Computed properties of CsKCd2P2 (P-3m1)

The starting structure is a calculated one from the Alexandria database (agm004752958).

The geometry is from r2SCAN (VASP, 450 eV cutoff) under symmetry constraints. Single-point runs followed with the hybrid HSE06 (Quantum ESPRESSO).

Computing times, on virtual CPUs of a shared AMD EPYC server
Method | k-points | One run
r2SCAN (VASP) | 7×7×3 | not given
TM (VASP) | 7×7×3 | not given
HSE06 (Quantum ESPRESSO) | 4×4×2 | 4.6 min on 16 CPUs
r2SCAN0 (VASP) | 4×4×2 | not given
One run is the wall time to compute the 6-atom cell from scratch, at fixed geometry with those k-points, plus any analysis of its bands, orbitals and charges, which differs between methods.

The formation energy's elemental references include orthorhombic P. For the thermal conductivity, force constants were fitted to randomly displaced supercells, with k-meshes of their own, for the phonons' Boltzmann equation with three-phonon, four-phonon and isotope scattering. The crystal is perfect, ordered and at its 0 K volume, and conduction and scattering by electrons are left out. With r2SCAN or PBEsol, half of about 90 measured crystals came within a fifth and nine in ten within a factor of 2, not counting the softest and most anharmonic, for which no value is given. Heat that tunnels between modes is added, by Wigner's formula. Where no program gave Born charges under r2SCAN, PBEsol's were used, which in eleven tests changed a value by up to 4%. A random alloy can conduct several times less than an ordered one, and tens of times less if its masses differ widely. A learned potential lacks long-range dipole forces, and is typically 10 to 25% from DFT.

The crystal is trigonal (P-3m1). Its primitive cell in extended XYZ format, in Å:
6
Lattice="4.4173 0 0 -2.2086 3.8255 0 0 0 10.7388" pbc="T T T"
P 0 2.55 7.855
P 2.209 1.275 2.884
K 0 0 5.369
Cd 0 2.55 2.912
Cd 2.209 1.275 7.827
Cs 0 0 0

Property | r2SCAN | HSE06
Band gap (eV) | 0.70 | 0.93
Formation energy (eV/atom) | −0.459 | n/a
Volume per atom (Å³) | 30.24 | n/a
Mean lattice thermal conductivity at 300 K (W/(m K)) | 1.85 | n/a

In r2SCAN the gap is direct; the valence edge is mainly P p; the conduction edge is mainly P s and Cd s. r2SCAN0 typically makes a semiconductor's gap 0.7 eV too wide. The hybrid r2SCAN0 in the program VASP disagrees on the band gap, giving 1.93 eV. The machine-learned potential PET-OMat-S disagrees on the mean lattice thermal conductivity at 300 K, giving 0.86 W/(m K). mBJ in the program VASP has no result, as it failed a test of convergence.

At 0 K, r2SCAN finds no imaginary vibration at the zone centre, though the machine-learned potential PET-OMat-S finds a vibration that is very soft or unstable.